Relaxed structures: AlN

Films of AlN with (10-10) faces were cut to different thicknesses. Each has the bulk's composition, and bare surfaces. The in-plane lattice was held at the bulk's, and all atoms relaxed.

The (10-10) surface of AlN (P63/mmc), 5.7 Å film, relaxed in PBE (GPAW):
8
Lattice="3.3218 0 0 0 4.1915 0 0 0 16.8247" pbc="T T F"
N 1.661 3.144 6.462
Al 1.661 1.048 6.621
Al 0 3.144 7.375
N 0 1.048 7.481
N 0 3.144 9.343
Al 0 1.048 9.45
Al 1.661 3.144 10.204
N 1.661 1.048 10.363

The (10-10) surface of AlN (P63/mmc), 8.6 Å film, relaxed in PBE (GPAW):
12
Lattice="3.3218 0 0 0 4.1915 0 0 0 19.6931" pbc="T T F"
N 1.661 3.144 6.461
Al 1.661 1.048 6.597
Al 0 3.144 7.394
N 0 1.048 7.468
Al 0 1.048 9.399
N 0 3.144 9.354
N 1.661 1.048 10.339
Al 1.661 3.144 10.294
N 1.661 3.144 12.225
Al 1.661 1.048 12.299
Al 0 3.144 13.096
N 0 1.048 13.232

The (10-10) surface of AlN (P63/mmc), 11.5 Å film, relaxed in PBE (GPAW):
16
Lattice="3.3218 0 0 0 4.1915 0 0 0 22.5616" pbc="T T F"
N 1.661 3.144 6.457
Al 1.661 1.048 6.59
Al 0 3.144 7.393
N 0 1.048 7.461
Al 0 1.048 9.387
N 0 3.144 9.353
N 1.661 1.048 10.329
Al 1.661 3.144 10.309
N 1.661 3.144 12.233
Al 1.661 1.048 12.253
N 0 1.048 13.208
Al 0 3.144 13.175
N 0 3.144 15.101
Al 0 1.048 15.168
Al 1.661 3.144 15.972
N 1.661 1.048 16.104

The (10-10) surface of AlN (P63/mmc), 14.3 Å film, relaxed in PBE (GPAW):
20
Lattice="3.3218 0 0 0 4.1915 0 0 0 25.4301" pbc="T T F"
N 1.661 3.144 6.45
Al 1.661 1.048 6.582
Al 0 3.144 7.387
N 0 1.048 7.453
N 0 3.144 9.348
Al 0 1.048 9.379
N 1.661 1.048 10.321
Al 1.661 3.144 10.306
Al 1.661 1.048 12.24
N 1.661 3.144 12.231
N 0 1.048 13.199
Al 0 3.144 13.19
Al 0 1.048 15.124
N 0 3.144 15.109
N 1.661 1.048 16.083
Al 1.661 3.144 16.052
Al 1.661 1.048 18.043
N 1.661 3.144 17.977
Al 0 3.144 18.848
N 0 1.048 18.98
